Relaxed structures from a DFT study of interstitial H in WSe2 (P63/mmc)

They can include metastable forms and reference structures, such as a clean host or a free molecule. Learned potentials proposed many of the starting structures, and made any amorphous part.

A periodic cell (HSe36W18, charge +1), relaxed in r2SCAN+rVV10:
55
Lattice="9.9001 0 0 4.95 8.5737 0 0 0 13.1509" pbc="T T T"
Se 1.663 0.936 1.616
Se 4.963 0.936 1.616
Se 8.263 0.936 1.616
Se 3.314 3.795 1.616
Se 6.613 3.794 1.616
Se 9.913 3.794 1.616
Se 4.963 6.652 1.616
Se 8.263 6.652 1.616
Se 11.564 6.652 1.616
W 3.306 1.883 3.274
W 6.607 1.882 3.274
W 9.907 1.882 3.274
W 4.957 4.74 3.275
W 8.257 4.74 3.275
W 11.557 4.74 3.274
W 6.607 7.598 3.275
W 9.907 7.597 3.274
W 13.207 7.598 3.274
Se 1.663 0.936 4.933
Se 4.963 0.935 4.932
Se 8.264 0.935 4.933
Se 3.314 3.794 4.933
Se 6.614 3.793 4.933
Se 9.914 3.793 4.933
Se 4.963 6.652 4.933
Se 8.264 6.652 4.933
Se 11.564 6.651 4.933
Se 3.309 1.886 8.174
Se 6.584 1.869 8.158
Se 9.928 1.869 8.161
Se 4.957 4.743 8.172
Se 11.56 4.742 8.17
Se 8.258 4.766 8.16
Se 6.613 7.601 8.169
Se 9.912 7.597 8.173
Se 13.209 7.595 8.173
W 1.675 0.931 9.838
W 4.958 0.93 9.839
W 8.259 0.923 9.839
H 8.275 2.844 9.846
W 3.312 3.795 9.838
W 6.603 3.794 9.84
W 9.93 3.802 9.84
W 11.563 6.647 9.839
W 4.975 6.656 9.838
W 8.267 6.662 9.838
Se 3.309 1.885 11.503
Se 6.585 1.865 11.52
Se 9.932 1.867 11.517
Se 4.957 4.743 11.504
Se 11.562 4.742 11.508
Se 8.258 4.768 11.519
Se 6.612 7.599 11.507
Se 9.911 7.595 11.505
Se 13.212 7.593 11.505

A periodic cell (HSe36W18, charge -1), relaxed in r2SCAN+rVV10:
55
Lattice="9.9001 0 0 4.95 8.5737 0 0 0 13.1509" pbc="T T T"
Se 9.913 3.912 1.459
Se 1.605 0.974 1.633
Se 4.959 0.966 1.599
Se 8.307 0.964 1.637
Se 3.292 3.787 1.61
Se 6.616 3.793 1.604
Se 4.956 6.576 1.562
Se 8.257 6.668 1.624
Se 11.552 6.678 1.608
W 3.299 1.888 3.273
W 6.607 1.897 3.269
W 9.897 2.219 3.27
W 4.945 4.734 3.271
W 8.328 4.719 3.271
W 11.485 4.748 3.27
W 13.237 7.539 3.271
W 6.548 7.575 3.27
W 9.908 7.644 3.271
H 4.925 8.401 3.275
Se 1.601 0.974 4.91
Se 4.962 0.965 4.943
Se 8.31 0.966 4.902
Se 3.293 3.788 4.935
Se 6.616 3.793 4.936
Se 8.257 6.669 4.918
Se 11.554 6.679 4.932
Se 4.957 6.576 4.98
Se 9.915 3.914 5.08
Se 3.3 1.906 8.181
Se 6.597 1.906 8.182
Se 9.897 1.91 8.181
Se 4.949 4.76 8.185
Se 8.248 4.766 8.184
Se 11.551 4.767 8.185
Se 6.598 7.626 8.186
Se 9.898 7.622 8.184
Se 13.202 7.626 8.184
W 1.65 0.966 9.847
W 4.952 0.955 9.848
W 8.255 0.963 9.848
W 3.306 3.813 9.848
W 6.603 3.815 9.848
W 9.902 3.813 9.848
W 4.953 6.669 9.847
W 8.256 6.675 9.849
W 11.553 6.679 9.847
Se 3.299 1.907 11.514
Se 6.598 1.906 11.514
Se 9.899 1.911 11.515
Se 4.95 4.761 11.512
Se 8.248 4.766 11.511
Se 11.551 4.768 11.509
Se 6.598 7.626 11.508
Se 9.901 7.623 11.514
Se 13.202 7.624 11.509

A periodic cell (HSe36W18, atomic moments summing to 0.9 μB), relaxed in r2SCAN+rVV10:
55
Lattice="9.9001 0 0 4.95 8.5737 0 0 0 13.1509" pbc="T T T"
Se 1.663 0.935 1.607
Se 4.963 0.935 1.607
Se 8.263 0.933 1.606
Se 3.312 3.793 1.607
Se 6.614 3.791 1.609
Se 9.911 3.792 1.608
Se 11.562 6.649 1.609
Se 4.964 6.65 1.608
Se 8.263 6.652 1.608
W 3.309 1.883 3.269
W 6.609 1.88 3.27
W 9.908 1.881 3.269
W 4.958 4.741 3.269
W 8.258 4.742 3.27
W 11.558 4.739 3.27
W 6.609 7.599 3.269
W 9.908 7.6 3.27
W 13.21 7.599 3.269
Se 1.664 0.935 4.932
Se 4.963 0.935 4.933
Se 8.264 0.933 4.932
Se 3.313 3.792 4.931
Se 6.613 3.791 4.931
Se 9.912 3.791 4.931
Se 4.964 6.65 4.931
Se 11.563 6.649 4.931
Se 8.263 6.652 4.931
Se 8.261 4.808 8.149
Se 13.207 7.536 8.129
Se 3.311 1.884 8.184
Se 6.622 1.876 8.183
Se 9.904 1.877 8.182
Se 4.958 4.739 8.177
Se 11.554 4.732 8.174
Se 6.603 7.611 8.178
Se 9.919 7.61 8.181
W 8.274 0.778 9.844
W 1.664 0.933 9.844
W 4.967 0.934 9.843
H 8.256 2.897 9.843
W 3.309 3.796 9.844
W 6.633 3.843 9.843
W 9.897 3.842 9.844
W 4.951 6.647 9.844
W 11.573 6.637 9.844
W 8.265 6.682 9.844
Se 3.312 1.884 11.503
Se 6.621 1.876 11.504
Se 9.906 1.877 11.505
Se 4.959 4.739 11.51
Se 11.555 4.731 11.514
Se 8.26 4.808 11.538
Se 6.603 7.611 11.51
Se 9.919 7.61 11.506
Se 13.208 7.536 11.559

A periodic cell (HSe36W18, charge -1), relaxed in r2SCAN+rVV10:
55
Lattice="9.9001 0 0 4.95 8.5737 0 0 0 13.1509" pbc="T T T"
Se 4.912 0.953 1.549
Se 1.61 0.927 1.581
Se 8.215 0.926 1.576
Se 3.277 3.779 1.555
Se 6.563 3.786 1.558
Se 9.868 3.791 1.581
Se 4.913 6.649 1.574
Se 8.223 6.647 1.582
Se 11.507 6.643 1.586
W 3.265 1.881 3.225
W 6.552 1.884 3.222
W 9.852 1.88 3.239
W 4.911 4.728 3.222
W 11.512 4.732 3.25
W 6.56 7.584 3.237
W 13.156 7.589 3.237
W 8.215 4.737 3.251
W 9.86 7.602 3.253
Se 1.614 0.928 4.891
Se 4.918 0.942 4.896
Se 8.209 0.93 4.894
Se 3.275 3.785 4.895
Se 6.562 3.787 4.894
Se 9.869 3.782 4.907
Se 4.914 6.64 4.893
Se 11.513 6.645 4.903
Se 8.216 6.65 4.908
Se 3.265 1.883 8.197
Se 6.55 1.882 8.192
Se 9.858 1.885 8.181
Se 4.909 4.724 8.196
Se 8.212 4.739 8.197
Se 11.518 4.737 8.194
Se 6.56 7.591 8.179
Se 9.863 7.599 8.194
Se 13.163 7.596 8.184
W 1.612 0.929 9.838
W 8.212 0.934 9.836
W 9.875 3.788 9.849
W 4.917 6.642 9.835
W 8.215 6.659 9.85
W 11.521 6.651 9.85
W 4.916 0.942 9.866
W 3.271 3.784 9.868
W 6.562 3.784 9.864
Se 3.264 1.881 11.532
Se 6.548 1.891 11.537
Se 9.857 1.875 11.507
Se 4.918 4.715 11.542
Se 8.218 4.743 11.507
Se 11.508 4.743 11.513
Se 6.553 7.596 11.507
Se 9.862 7.594 11.511
Se 13.169 7.599 11.502
H 4.925 2.832 13.101

A periodic cell (HSe36W18, charge -1), relaxed in r2SCAN+rVV10:
55
Lattice="9.9001 0 0 4.95 8.5737 0 0 0 13.1509" pbc="T T T"
Se 1.67 0.946 1.647
Se 4.976 0.946 1.648
Se 8.278 0.956 1.647
Se 3.329 3.804 1.633
Se 6.634 3.801 1.647
Se 9.921 3.801 1.648
Se 4.976 6.662 1.641
Se 8.272 6.655 1.647
Se 11.575 6.668 1.637
W 3.314 1.897 3.302
W 6.625 1.896 3.314
W 9.916 1.897 3.318
W 4.974 4.749 3.294
W 8.271 4.743 3.318
W 11.572 4.755 3.292
W 6.618 7.607 3.306
W 9.918 7.601 3.302
W 13.22 7.614 3.295
Se 1.685 0.948 4.968
Se 4.969 0.942 4.96
Se 8.276 0.957 4.983
Se 3.326 3.807 4.959
Se 6.634 3.794 4.987
Se 9.925 3.803 4.983
Se 4.97 6.659 4.959
Se 8.274 6.662 4.967
Se 11.578 6.662 4.961
H 8.324 2.857 6.748
Se 9.877 1.907 8.145
Se 8.255 4.711 8.147
Se 3.3 1.883 8.188
Se 6.607 1.89 8.163
Se 4.949 4.75 8.181
Se 11.558 4.75 8.185
Se 6.612 7.606 8.189
Se 9.895 7.603 8.188
Se 13.205 7.602 8.178
W 8.258 0.95 9.825
W 3.315 3.792 9.842
W 6.616 3.792 9.825
W 9.9 3.792 9.827
W 4.962 6.662 9.84
W 11.56 6.667 9.842
W 1.655 0.942 9.858
W 4.955 0.936 9.859
W 8.258 6.648 9.858
Se 3.301 1.893 11.518
Se 6.608 1.89 11.499
Se 9.894 1.89 11.498
Se 4.957 4.747 11.496
Se 8.251 4.732 11.5
Se 11.555 4.747 11.495
Se 6.605 7.605 11.507
Se 9.903 7.596 11.512
Se 13.207 7.609 11.499

A periodic cell (HSe76W38, charge +1), relaxed in r2SCAN+rVV10:
115
Lattice="-11.5501 -8.5737 0 -13.2001 5.7158 0 -6.6001 0 -13.1509" pbc="T T T"
Se -16.5 -7.621 -11.529
Se -24.75 -4.763 -11.529
Se -21.45 -4.764 -11.529
Se -18.15 -4.763 -11.529
Se -14.85 -4.763 -11.529
Se -26.4 -1.905 -11.529
Se -23.1 -1.905 -11.529
Se -19.801 -1.905 -11.529
Se -16.5 -1.906 -11.529
Se -13.201 -1.906 -11.529
Se -9.901 -1.905 -11.529
Se -24.751 0.953 -11.529
Se -21.451 0.953 -11.529
Se -18.151 0.952 -11.528
Se -14.85 0.952 -11.528
Se -11.55 0.952 -11.528
Se -8.25 0.952 -11.529
Se -19.801 3.81 -11.529
Se -16.5 3.81 -11.529
W -18.151 -6.669 -9.867
W -14.85 -6.669 -9.866
W -26.401 -3.811 -9.866
W -23.1 -3.811 -9.866
W -19.801 -3.811 -9.867
W -16.501 -3.811 -9.866
W -13.201 -3.811 -9.866
W -24.75 -0.953 -9.866
W -21.451 -0.953 -9.866
W -18.151 -0.953 -9.866
W -14.851 -0.953 -9.865
W -11.551 -0.954 -9.866
W -8.251 -0.953 -9.866
W -23.101 1.905 -9.866
W -19.801 1.905 -9.866
W -16.501 1.905 -9.866
W -13.201 1.905 -9.866
W -9.9 1.905 -9.866
W -18.151 4.763 -9.866
Se -16.5 -7.621 -8.204
Se -21.45 -4.763 -8.204
Se -18.15 -4.763 -8.204
Se -14.85 -4.763 -8.203
Se -11.55 -4.763 -8.203
Se -26.4 -1.905 -8.203
Se -23.1 -1.905 -8.203
Se -19.8 -1.905 -8.204
Se -16.501 -1.906 -8.203
Se -13.201 -1.906 -8.202
Se -9.9 -1.906 -8.203
Se -21.451 0.952 -8.203
Se -18.151 0.953 -8.203
Se -14.85 0.952 -8.203
Se -11.551 0.952 -8.203
Se -8.25 0.952 -8.203
Se -19.801 3.811 -8.203
Se -16.5 3.81 -8.203
Se -13.2 3.811 -8.203
Se -18.124 -6.687 -4.974
Se -14.842 -6.674 -4.959
Se -11.546 -6.671 -4.957
Se -23.101 -3.812 -4.964
Se -19.801 -3.781 -4.975
Se -16.499 -3.813 -4.964
Se -13.203 -3.817 -4.958
Se -9.903 -3.809 -4.958
Se -14.854 -0.958 -4.958
Se -11.557 -0.962 -4.96
Se -8.251 -0.956 -4.964
Se -4.944 -0.961 -4.959
Se -21.453 -0.946 -4.96
Se -18.148 -0.947 -4.96
Se -19.801 1.908 -4.958
Se -16.5 1.903 -4.961
Se -13.208 1.9 -4.96
Se -9.929 1.886 -4.976
Se -14.846 4.759 -4.958
W -13.195 -7.625 -3.294
H -19.794 -5.718 -3.294
W -21.463 -4.759 -3.294
W -18.138 -4.758 -3.294
W -14.854 -4.769 -3.294
W -11.55 -4.766 -3.294
W -8.252 -4.76 -3.294
W -23.095 -1.91 -3.294
W -19.8 -1.89 -3.294
W -16.505 -1.91 -3.294
W -13.205 -1.913 -3.294
W -9.902 -1.903 -3.294
W -6.6 -1.902 -3.294
W -14.856 0.948 -3.294
W -11.566 0.941 -3.294
W -8.252 0.936 -3.294
W -4.936 0.942 -3.294
W -18.149 0.955 -3.294
W -16.497 3.805 -3.294
W -13.196 3.805 -3.294
Se -14.842 -6.674 -1.628
Se -11.546 -6.671 -1.63
Se -23.102 -3.812 -1.624
Se -19.801 -3.781 -1.613
Se -16.499 -3.813 -1.624
Se -13.203 -3.817 -1.629
Se -9.902 -3.809 -1.63
Se -6.601 -3.808 -1.63
Se -14.854 -0.958 -1.63
Se -11.557 -0.962 -1.628
Se -8.251 -0.956 -1.624
Se -4.945 -0.961 -1.628
Se -21.452 -0.946 -1.628
Se -18.149 -0.947 -1.629
Se -16.501 1.903 -1.628
Se -13.209 1.9 -1.628
Se -9.929 1.886 -1.612
Se -6.574 1.887 -1.613
Se -14.846 4.759 -1.63

A periodic cell (HSe76W38, charge -1), relaxed in r2SCAN+rVV10:
115
Lattice="-11.5501 -8.5737 0 -13.2001 5.7158 0 -6.6001 0 -13.1509" pbc="T T T"
Se -18.149 -4.689 -11.686
Se -19.796 3.708 -11.567
Se -16.54 -7.62 -11.5
Se -24.745 -4.771 -11.518
Se -21.434 -4.768 -11.527
Se -14.861 -4.767 -11.528
Se -26.42 -1.91 -11.53
Se -23.11 -1.918 -11.535
Se -19.801 -1.923 -11.512
Se -16.486 -1.924 -11.509
Se -13.187 -1.905 -11.527
Se -9.895 -1.917 -11.543
Se -24.759 0.942 -11.521
Se -21.462 0.923 -11.532
Se -18.135 0.922 -11.534
Se -11.526 0.95 -11.529
Se -14.843 0.951 -11.533
Se -8.201 0.958 -11.497
Se -16.499 3.8 -11.539
W -14.859 -6.67 -9.863
W -18.139 -6.38 -9.864
W -19.717 -3.858 -9.864
W -16.581 -3.866 -9.863
W -26.413 -3.816 -9.863
W -23.09 -3.805 -9.863
W -13.206 -3.805 -9.864
W -24.759 -0.972 -9.864
W -21.473 -0.966 -9.864
W -18.143 -0.962 -9.863
W -11.526 -0.958 -9.863
W -8.224 -1.042 -9.864
W -14.825 -0.943 -9.863
H -6.606 -0.157 -9.863
W -19.795 1.848 -9.863
W -23.099 1.898 -9.864
W -16.498 1.898 -9.863
W -13.191 1.89 -9.863
W -9.888 1.907 -9.864
W -18.172 4.679 -9.863
Se -16.541 -7.619 -8.227
Se -21.434 -4.768 -8.201
Se -14.86 -4.767 -8.199
Se -11.559 -4.774 -8.206
Se -26.42 -1.91 -8.197
Se -23.11 -1.918 -8.192
Se -19.801 -1.923 -8.215
Se -16.486 -1.924 -8.218
Se -13.187 -1.906 -8.2
Se -9.894 -1.917 -8.184
Se -21.462 0.923 -8.195
Se -18.135 0.922 -8.193
Se -11.526 0.95 -8.198
Se -14.843 0.951 -8.194
Se -8.201 0.958 -8.231
Se -19.796 3.708 -8.16
Se -16.499 3.8 -8.187
Se -13.195 3.803 -8.208
Se -18.15 -4.689 -8.041
Se -18.149 -6.666 -4.954
Se -14.852 -6.667 -4.956
Se -11.551 -6.667 -4.955
Se -23.099 -3.811 -4.951
Se -19.802 -3.809 -4.951
Se -16.499 -3.81 -4.952
Se -13.201 -3.812 -4.955
Se -9.901 -3.812 -4.955
Se -21.449 -0.955 -4.952
Se -18.151 -0.955 -4.951
Se -14.852 -0.954 -4.954
Se -11.549 -0.952 -4.956
Se -8.248 -0.95 -4.953
Se -4.95 -0.95 -4.951
Se -19.8 1.902 -4.952
Se -16.501 1.905 -4.952
Se -13.199 1.905 -4.954
Se -9.897 1.908 -4.954
Se -14.849 4.764 -4.953
W -13.201 -7.618 -3.29
W -21.449 -4.763 -3.284
W -18.151 -4.763 -3.288
W -14.85 -4.765 -3.288
W -11.55 -4.762 -3.288
W -8.251 -4.764 -3.289
W -23.102 -1.904 -3.288
W -19.8 -1.907 -3.284
W -16.501 -1.906 -3.286
W -13.199 -1.905 -3.291
W -9.9 -1.906 -3.291
W -6.599 -1.906 -3.288
W -18.15 0.952 -3.286
W -14.85 0.951 -3.289
W -11.548 0.951 -3.291
W -8.248 0.955 -3.287
W -4.949 0.956 -3.286
W -16.499 3.811 -3.288
W -13.199 3.81 -3.288
Se -14.847 -6.668 -1.62
Se -11.551 -6.666 -1.622
Se -23.102 -3.809 -1.623
Se -19.799 -3.811 -1.618
Se -16.499 -3.812 -1.621
Se -13.201 -3.809 -1.624
Se -9.899 -3.809 -1.624
Se -6.602 -3.812 -1.623
Se -21.453 -0.952 -1.62
Se -18.151 -0.953 -1.62
Se -14.848 -0.954 -1.624
Se -11.549 -0.954 -1.625
Se -8.25 -0.953 -1.625
Se -4.95 -0.952 -1.623
Se -16.499 1.905 -1.624
Se -13.199 1.902 -1.626
Se -9.901 1.904 -1.623
Se -6.599 1.907 -1.621
Se -14.849 4.766 -1.625

A periodic cell (HSe76W38, atomic moments summing to 0.9 μB), relaxed in r2SCAN+rVV10:
115
Lattice="-11.5501 -8.5737 0 -13.2001 5.7158 0 -6.6001 0 -13.1509" pbc="T T T"
Se -16.5 -7.621 -11.526
Se -24.751 -4.764 -11.526
Se -21.45 -4.764 -11.527
Se -18.15 -4.764 -11.526
Se -14.851 -4.763 -11.526
Se -26.401 -1.903 -11.525
Se -23.101 -1.905 -11.526
Se -19.8 -1.905 -11.527
Se -16.501 -1.906 -11.526
Se -13.2 -1.906 -11.526
Se -9.901 -1.905 -11.527
Se -24.751 0.953 -11.526
Se -21.45 0.952 -11.528
Se -18.15 0.952 -11.528
Se -14.85 0.952 -11.527
Se -11.551 0.952 -11.528
Se -8.251 0.951 -11.527
Se -19.801 3.811 -11.528
Se -16.5 3.809 -11.527
W -18.151 -6.67 -9.863
W -14.851 -6.668 -9.862
W -26.401 -3.81 -9.863
W -23.101 -3.811 -9.863
W -19.801 -3.811 -9.864
W -16.501 -3.811 -9.862
W -13.201 -3.811 -9.862
W -24.751 -0.953 -9.862
W -21.451 -0.953 -9.864
W -18.15 -0.952 -9.864
W -14.851 -0.953 -9.864
W -11.551 -0.953 -9.863
W -8.251 -0.953 -9.863
W -23.101 1.905 -9.864
W -19.8 1.905 -9.865
W -16.5 1.904 -9.864
W -13.2 1.904 -9.863
W -9.901 1.903 -9.864
W -18.151 4.763 -9.865
Se -16.502 -7.622 -8.199
Se -21.45 -4.764 -8.201
Se -18.152 -4.764 -8.2
Se -14.851 -4.764 -8.198
Se -11.55 -4.763 -8.199
Se -26.401 -1.905 -8.199
Se -23.1 -1.905 -8.2
Se -19.801 -1.904 -8.201
Se -16.5 -1.905 -8.2
Se -13.2 -1.905 -8.199
Se -9.901 -1.906 -8.2
Se -21.45 0.953 -8.201
Se -18.151 0.953 -8.201
Se -14.85 0.952 -8.199
Se -11.55 0.952 -8.199
Se -8.251 0.951 -8.199
Se -19.8 3.81 -8.201
Se -16.501 3.81 -8.201
Se -13.201 3.81 -8.2
Se -14.859 -6.669 -4.951
Se -11.552 -6.672 -4.952
Se -23.099 -3.807 -4.963
Se -16.503 -3.806 -4.963
Se -13.207 -3.814 -4.95
Se -19.801 -3.739 -4.984
Se -11.549 -0.957 -4.952
Se -8.251 -1.013 -5.013
Se -4.953 -0.956 -4.952
Se -21.458 -0.936 -4.955
Se -18.141 -0.935 -4.955
Se -16.493 1.911 -4.955
Se -13.191 1.906 -4.952
Se -18.159 -6.676 -4.945
Se -9.91 -3.814 -4.949
Se -14.849 -0.95 -4.948
Se -19.797 1.904 -4.949
Se -9.892 1.898 -4.945
Se -14.848 4.764 -4.948
W -13.202 -7.618 -3.288
H -19.799 -5.64 -3.289
W -14.865 -4.761 -3.288
W -11.559 -4.77 -3.288
W -8.254 -4.758 -3.288
W -21.437 -4.704 -3.288
W -18.164 -4.703 -3.288
W -23.098 -1.907 -3.288
W -19.8 -1.868 -3.288
W -16.503 -1.907 -3.288
W -13.198 -1.908 -3.288
W -9.884 -1.904 -3.288
W -6.619 -1.904 -3.288
W -8.251 0.788 -3.288
W -11.552 0.942 -3.288
W -4.948 0.942 -3.288
W -18.14 0.96 -3.288
W -14.846 0.96 -3.288
W -16.501 3.809 -3.288
W -13.188 3.814 -3.288
Se -14.859 -6.669 -1.625
Se -11.552 -6.672 -1.624
Se -23.099 -3.807 -1.613
Se -16.503 -3.806 -1.612
Se -13.207 -3.814 -1.626
Se -9.909 -3.814 -1.627
Se -6.597 -3.812 -1.627
Se -19.801 -3.738 -1.592
Se -14.849 -0.95 -1.628
Se -11.549 -0.957 -1.624
Se -8.252 -1.013 -1.563
Se -4.953 -0.957 -1.624
Se -21.458 -0.936 -1.621
Se -18.142 -0.935 -1.622
Se -16.493 1.91 -1.622
Se -13.191 1.906 -1.624
Se -9.892 1.898 -1.631
Se -6.609 1.898 -1.631
Se -14.848 4.764 -1.628

A periodic cell (HSe36W18, charge -1), relaxed in r2SCAN+rVV10:
55
Lattice="9.9001 0 0 4.95 8.5737 0 0 0 13.1509" pbc="T T T"
H 4.93 8.54 0.066
Se 8.267 0.947 1.59
Se 1.651 0.957 1.596
Se 4.956 0.963 1.62
Se 3.312 3.818 1.622
Se 6.593 3.814 1.625
Se 9.901 3.82 1.612
Se 4.949 6.703 1.581
Se 8.253 6.671 1.615
Se 11.546 6.671 1.619
W 3.304 1.908 3.29
W 6.6 1.904 3.291
W 9.898 1.899 3.26
W 4.948 4.774 3.294
W 8.243 4.759 3.275
W 11.548 4.754 3.275
W 6.588 7.628 3.259
W 9.889 7.626 3.277
W 13.205 7.627 3.261
Se 1.649 0.958 4.931
Se 4.957 0.952 4.946
Se 8.264 0.956 4.933
Se 3.304 3.822 4.946
Se 6.601 3.817 4.942
Se 9.902 3.812 4.931
Se 4.955 6.689 4.934
Se 8.246 6.674 4.931
Se 11.552 6.672 4.928
Se 3.297 1.902 8.212
Se 6.604 1.9 8.21
Se 9.895 1.888 8.209
Se 4.948 4.763 8.211
Se 8.249 4.758 8.2
Se 11.546 4.753 8.197
Se 6.587 7.618 8.209
Se 9.894 7.622 8.196
Se 13.201 7.617 8.209
W 1.648 0.948 9.878
W 8.26 0.945 9.882
W 4.959 0.95 9.864
W 3.302 3.819 9.866
W 6.607 3.814 9.866
W 9.902 3.803 9.853
W 4.951 6.676 9.881
W 8.251 6.67 9.854
W 11.548 6.668 9.853
Se 3.303 1.903 11.523
Se 6.598 1.903 11.527
Se 4.949 4.755 11.529
Se 8.255 4.761 11.519
Se 11.541 4.758 11.521
Se 6.588 7.624 11.547
Se 9.895 7.613 11.522
Se 13.198 7.617 11.546
Se 9.901 1.881 11.553

A periodic cell (HSe36W18, charge -1), relaxed in r2SCAN+rVV10:
55
Lattice="9.9001 0 0 4.95 8.5737 0 0 0 13.1509" pbc="T T T"
H 1.64 2.71 0.199
Se 4.979 0.937 1.612
Se 8.276 0.933 1.619
Se 1.677 0.983 1.569
Se 3.331 3.798 1.6
Se 6.638 3.804 1.62
Se 9.951 3.782 1.588
Se 4.995 6.659 1.621
Se 8.269 6.653 1.625
Se 11.58 6.657 1.611
W 3.316 1.892 3.257
W 6.617 1.89 3.274
W 9.935 1.89 3.26
W 4.985 4.749 3.289
W 8.282 4.743 3.291
W 11.577 4.737 3.26
W 6.628 7.61 3.3
W 9.921 7.598 3.272
W 13.228 7.589 3.273
Se 4.977 0.937 4.93
Se 8.278 0.935 4.926
Se 1.683 0.952 4.935
Se 3.329 3.796 4.93
Se 6.637 3.79 4.945
Se 9.944 3.792 4.933
Se 4.982 6.659 4.948
Se 8.282 6.653 4.943
Se 11.58 6.651 4.929
Se 3.32 1.888 8.228
Se 6.626 1.893 8.221
Se 9.932 1.888 8.233
Se 4.979 4.748 8.233
Se 8.284 4.746 8.23
Se 11.577 4.736 8.233
Se 6.63 7.609 8.235
Se 9.931 7.603 8.227
Se 13.226 7.6 8.22
W 1.685 0.949 9.903
W 4.981 0.945 9.88
W 8.281 0.938 9.878
W 3.332 3.791 9.897
W 6.641 3.798 9.887
W 9.937 3.793 9.902
W 4.982 6.665 9.89
W 8.287 6.657 9.89
W 11.587 6.651 9.881
Se 6.628 1.887 11.546
Se 4.983 4.748 11.546
Se 9.934 7.607 11.544
Se 13.225 7.605 11.549
Se 3.324 1.895 11.568
Se 9.928 1.889 11.567
Se 8.278 4.747 11.552
Se 11.583 4.731 11.568
Se 6.631 7.601 11.552

A periodic cell (HSe36W18, charge -1), relaxed in r2SCAN+rVV10:
55
Lattice="9.9001 0 0 4.95 8.5737 0 0 0 13.1509" pbc="T T T"
Se 1.669 0.977 1.65
Se 4.97 0.983 1.648
Se 8.268 0.977 1.648
Se 3.323 3.834 1.646
Se 6.619 3.835 1.648
Se 9.92 3.833 1.639
Se 4.968 6.689 1.648
Se 8.269 6.697 1.645
Se 11.567 6.696 1.645
W 3.318 1.928 3.314
W 6.614 1.927 3.315
W 9.912 1.928 3.31
W 4.965 4.779 3.317
W 8.27 4.787 3.302
W 11.565 4.784 3.299
W 6.614 7.637 3.31
W 9.914 7.646 3.308
W 13.215 7.641 3.31
Se 1.666 0.975 4.972
Se 4.968 0.984 4.98
Se 8.271 0.975 4.974
Se 3.317 3.833 4.979
Se 6.628 3.837 4.974
Se 9.922 3.837 4.971
Se 4.967 6.692 4.975
Se 8.271 6.693 4.973
Se 11.567 6.691 4.97
H 4.968 3.226 6.988
Se 4.982 4.684 8.12
Se 3.332 1.911 8.21
Se 6.633 1.913 8.204
Se 9.935 1.905 8.225
Se 8.295 4.785 8.221
Se 11.583 4.783 8.217
Se 6.617 7.619 8.229
Se 9.937 7.634 8.215
Se 13.262 7.623 8.235
W 1.683 0.959 9.9
W 4.984 0.971 9.869
W 8.287 0.967 9.898
W 3.357 3.825 9.858
W 6.618 3.829 9.85
W 9.949 3.818 9.877
W 4.993 6.684 9.932
W 8.291 6.702 9.882
W 11.595 6.696 9.879
Se 3.338 1.926 11.539
Se 6.625 1.929 11.534
Se 4.985 4.761 11.543
Se 8.289 4.777 11.528
Se 11.589 4.779 11.533
Se 9.939 7.638 11.543
Se 9.931 1.923 11.556
Se 6.646 7.632 11.567
Se 13.231 7.64 11.559

A periodic cell (HSe36W18, charge +1), relaxed in HSE06:
55
Lattice="9.9001 0 0 4.95 8.5737 0 0 0 13.1509" pbc="T T T"
Se 1.662 0.935 1.625
Se 4.962 0.935 1.626
Se 8.262 0.935 1.625
Se 3.313 3.794 1.625
Se 6.612 3.794 1.626
Se 9.912 3.793 1.626
Se 4.962 6.651 1.625
Se 8.262 6.651 1.626
Se 11.563 6.651 1.625
W 3.307 1.883 3.274
W 6.607 1.883 3.274
W 9.907 1.883 3.274
W 4.957 4.741 3.274
W 8.258 4.741 3.274
W 11.558 4.741 3.274
W 6.607 7.599 3.275
W 9.908 7.598 3.274
W 13.208 7.598 3.274
Se 1.662 0.935 4.923
Se 4.962 0.934 4.923
Se 8.262 0.935 4.923
Se 3.313 3.793 4.924
Se 6.613 3.793 4.923
Se 9.913 3.792 4.924
Se 4.962 6.651 4.924
Se 8.263 6.651 4.923
Se 11.563 6.651 4.923
Se 3.31 1.887 8.184
Se 6.585 1.869 8.168
Se 9.929 1.869 8.17
Se 4.958 4.744 8.182
Se 11.561 4.743 8.18
Se 8.259 4.766 8.17
Se 6.614 7.602 8.179
Se 9.913 7.597 8.183
Se 13.21 7.596 8.182
W 1.674 0.931 9.838
W 4.957 0.93 9.839
W 8.259 0.922 9.839
H 8.275 2.844 9.846
W 3.311 3.795 9.838
W 6.602 3.793 9.84
W 9.929 3.802 9.84
W 11.562 6.647 9.839
W 4.974 6.655 9.838
W 8.266 6.662 9.838
Se 3.31 1.886 11.493
Se 6.586 1.865 11.51
Se 9.933 1.868 11.508
Se 4.958 4.744 11.495
Se 11.563 4.742 11.499
Se 8.258 4.768 11.51
Se 6.613 7.6 11.497
Se 9.912 7.596 11.495
Se 13.212 7.594 11.495

A periodic cell (HSe36W18, charge -1), relaxed in HSE06:
55
Lattice="9.9001 0 0 4.95 8.5737 0 0 0 13.1509" pbc="T T T"
Se 9.911 3.927 1.466
Se 4.96 0.968 1.613
Se 3.288 3.785 1.624
Se 6.621 3.789 1.619
Se 4.957 6.564 1.577
Se 8.259 6.672 1.634
Se 11.549 6.679 1.618
Se 1.594 0.971 1.657
Se 8.321 0.958 1.666
W 3.295 1.885 3.273
W 6.611 1.892 3.27
W 9.899 2.251 3.27
W 4.945 4.722 3.272
W 8.326 4.728 3.271
W 11.482 4.754 3.27
W 13.232 7.523 3.271
W 6.55 7.566 3.271
W 9.906 7.644 3.271
H 4.918 8.408 3.276
Se 1.591 0.971 4.885
Se 4.962 0.967 4.929
Se 8.324 0.96 4.874
Se 3.288 3.786 4.92
Se 6.621 3.789 4.921
Se 8.258 6.672 4.907
Se 11.55 6.679 4.923
Se 4.957 6.564 4.965
Se 9.912 3.929 5.073
Se 3.3 1.906 8.194
Se 6.598 1.906 8.195
Se 9.898 1.909 8.194
Se 4.949 4.761 8.197
Se 8.247 4.766 8.197
Se 11.551 4.766 8.198
Se 6.599 7.625 8.198
Se 9.899 7.623 8.197
Se 13.202 7.625 8.196
W 1.652 0.965 9.847
W 4.954 0.958 9.848
W 8.257 0.963 9.848
W 3.307 3.815 9.848
W 6.604 3.816 9.848
W 9.903 3.816 9.847
W 4.955 6.672 9.847
W 8.256 6.676 9.848
W 11.555 6.679 9.847
Se 3.298 1.906 11.501
Se 6.599 1.906 11.501
Se 9.899 1.911 11.502
Se 4.95 4.761 11.499
Se 8.248 4.766 11.498
Se 11.551 4.767 11.496
Se 6.598 7.625 11.496
Se 9.901 7.623 11.5
Se 13.202 7.624 11.497
